Relaxed structures: W2IrRh

Films of W2IrRh with (110) faces were cut to different thicknesses. Each has the bulk's composition, and bare surfaces. The in-plane lattice was held at the bulk's, and all atoms relaxed.

W2IrRh (P4/mmm), relaxed in PBEsol:
{"group": "P4/mmm", "cell": {"a": 2.738, "c": 7.785}, "sites": [["Ir", "1d", 0.5, 0.5, 0.5], ["Rh", "1c", 0.5, 0.5, 0], ["W", "2g", 0, 0, 0.2493]]}

The (110) surface of W2IrRh (P4/mmm), 3.9 Å film, relaxed in r2SCAN:
8
Lattice="7.8195 0 0 0 3.8864 0 0 0 14.9358" pbc="T T F"
Rh 0 0 6.587
Ir 3.91 0 6.588
W 1.969 1.943 6.646
W 5.85 1.943 6.646
W 1.969 0 8.289
W 5.85 0 8.289
Rh 0 1.943 8.349
Ir 3.91 1.943 8.348

The (110) surface of W2IrRh (P4/mmm), 3.9 Å film, relaxed in PBEsol:
8
Lattice="7.7852 0 0 0 3.8715 0 0 0 14.9358" pbc="T T F"
Rh 0 0 6.595
Ir 3.893 0 6.596
W 1.956 1.936 6.643
W 5.829 1.936 6.643
W 1.956 0 8.293
W 5.829 0 8.293
Rh 0 1.936 8.341
Ir 3.893 1.936 8.34

The (110) surface of W2IrRh (P4/mmm), 5.8 Å film, relaxed in r2SCAN:
12
Lattice="7.8195 0 0 0 3.8864 0 0 0 16.8716" pbc="T T F"
Rh 0 0 6.557
Ir 3.91 0 6.585
W 2.005 1.943 6.563
W 5.814 1.943 6.563
W 1.932 0 8.436
W 5.887 0 8.436
Rh 0 1.943 8.436
Ir 3.91 1.943 8.436
Rh 0 0 10.314
Ir 3.91 0 10.287
W 2.005 1.943 10.309
W 5.814 1.943 10.309

The (110) surface of W2IrRh (P4/mmm), 5.8 Å film, relaxed in PBEsol:
12
Lattice="7.7852 0 0 0 3.8715 0 0 0 16.8716" pbc="T T F"
Rh 0 0 6.571
Ir 3.893 0 6.591
W 1.988 1.936 6.564
W 5.797 1.936 6.564
W 1.924 0 8.436
W 5.861 0 8.436
Rh 0 1.936 8.436
Ir 3.893 1.936 8.436
Rh 0 0 10.301
Ir 3.893 0 10.281
W 1.988 1.936 10.308
W 5.797 1.936 10.308

The (110) surface of W2IrRh (P4/mmm), 7.7 Å film, relaxed in r2SCAN:
16
Lattice="7.8195 0 0 0 3.8864 0 0 0 18.8074" pbc="T T F"
Rh 0 0 6.548
Ir 3.91 0 6.578
W 2 1.943 6.6
W 5.819 1.943 6.6
W 1.939 0 8.358
W 5.881 0 8.358
Rh 0 1.943 8.411
Ir 3.91 1.943 8.446
Rh 0 0 10.397
Ir 3.91 0 10.361
W 1.939 1.943 10.449
W 5.881 1.943 10.449
W 2 0 12.207
W 5.819 0 12.207
Ir 3.91 1.943 12.229
Rh 0 1.943 12.259

The (110) surface of W2IrRh (P4/mmm), 7.7 Å film, relaxed in PBEsol:
16
Lattice="7.7852 0 0 0 3.8715 0 0 0 18.8074" pbc="T T F"
Rh 0 0 6.562
Ir 3.893 0 6.588
W 1.98 1.936 6.607
W 5.806 1.936 6.607
W 1.93 0 8.368
W 5.855 0 8.368
Rh 0 1.936 8.417
Ir 3.893 1.936 8.449
Rh 0 0 10.39
Ir 3.893 0 10.358
W 1.93 1.936 10.44
W 5.855 1.936 10.44
W 1.98 0 12.2
W 5.806 0 12.2
Rh 0 1.936 12.245
Ir 3.893 1.936 12.219
